Magnetic moments of Ba2NiZn2F10 (C2/m)

The starting structure is that of Ba2Zn3F10 (C2/m), with the Zn on one of its sites replaced by Ni.

Method
VASP relaxed the atoms and the lattice in PBE+U, with PBE PAW potentials (F, Ni_pv, Zn, Ba_sv_GW), a 520 eV cutoff, Gaussian smearing of 0.05 eV, U = 6.2 eV on Ni d and 4×4×3 k-points along the computed cell's own vectors. r2SCAN was run once at that geometry, with no U, from the same starting spins. The spins are collinear and spin–orbit coupling is left out, so no moment has an orbital part. An atom's moment is the part within a sphere round it, so the atoms' moments needn't add up to the cell's. In a test, such moments on V to Ni lay typically 0.2 to 0.4 μB from measured ordered moments. In a test, a search of spin orders like the one below ended with antiparallel spins for three in four known antiferromagnets, and with parallel ones for seven in eight ferromagnets.

Computing times, on virtual CPUs of a shared server
Method | k-points | Work | Runs | Total CPU time
PBE+U (VASP) | 4×4×3 | 1 cell of 30 atoms, relaxed | 5 | 11 h
r2SCAN (VASP) | 4×4×3 | 1 cell of 30 atoms, fixed geometry | 1 | 8.5 h
A total includes any relaxation, mostly from another method's geometry, and further runs for band edges, spin states, other properties or references, whose cells and meshes can differ.

The PBE+U formation energy is against the pure elements, each relaxed by the same method but with no U on Ni. It includes the fitted corrections of Wang et al. (2021) that the Materials Project uses: −0.462 eV for each F and −2.541 eV for each Ni. In a test on known compounds, such values lay typically 0.05 eV per atom from measured enthalpies, and over 0.18 in one case of ten. It doesn't show whether the crystal is stable against other compounds.

Structure
The crystal is monoclinic (C2/m). Its 30-atom cell in POSCAR format:
Ba2NiZn2F10
1.0
9.3933 -3.0149 0.0001
9.3933 3.0149 0.0001
-2.9124 0 7.5118
F Ni Zn Ba
20 2 4 4
Direct
0.1366 0.1366 0.7482
0.8634 0.8634 0.2518
0.3734 0.8532 0.0287
0.6266 0.1468 0.9713
0.1468 0.6266 0.9713
0.8532 0.3734 0.0287
0.2266 0.7734 0.5
0.7734 0.2266 0.5
0.0216 0.0216 0.1831
0.9784 0.9784 0.8169
0.5152 0.5152 0.185
0.4848 0.4848 0.815
0.2366 0.2366 0.2763
0.7634 0.7634 0.7237
0.5 0 0
0 0.5 0
0.3939 0.9093 0.4794
0.6061 0.0907 0.5206
0.0907 0.6061 0.5206
0.9093 0.3939 0.4794
0.1787 0.1787 0.0164
0.8213 0.8213 0.9836
0.2555 0.7445 0
0.7445 0.2555 0
0.0751 0.0751 0.4526
0.9249 0.9249 0.5474
0.3846 0.3846 0.2786
0.6154 0.6154 0.7214
0.2829 0.2829 0.689
0.7171 0.7171 0.311

Spin moments in μB, in the same order of atoms:
PBE+U: 0.02 −0.02 0.02 −0.02 −0.02 0.02 0.00 0.00 0.00 0.00 0.00 0.00 0.03 −0.03 0.00 0.00 0.00 0.00 0.00 0.00 1.83 −1.83 0.00 0.00 0.00 0.00 0.00 0.00 0.00 0.00
r2SCAN: 0.03 −0.03 0.03 −0.03 −0.03 0.03 0.00 0.00 0.00 0.00 0.00 0.00 0.04 −0.04 0.00 0.00 0.00 0.00 0.00 0.00 1.74 −1.74 0.00 0.00 0.00 0.00 0.00 0.00 0.00 0.00

Results
Property | Method and value
Net spin moment of the 30-atom cell | PBE+U gives 0.00 μB, r2SCAN gives 0.00 μB
Formation energy | PBE+U gives −3.203 eV/atom
Volume | PBE+U gives 14.18 Å³ per atom

In PBE+U the state given has antiparallel spins that cancel, and a gap at the computed k-points. Its spins started with sizes of 3 μB on Ni. The crystal was first relaxed from a start with parallel spins, and one other pattern of signs was then tried at that geometry. That lay 15 meV per atom of Ni below the first state, so it was relaxed in its turn and is the one given. The first had parallel spins, with a net moment of 4.00 μB for this cell. An order that wasn't tried may lie lower. The relaxation kept the symmetry of the atoms and their starting spins. Any distortions of under 0.02 Å were then averaged out.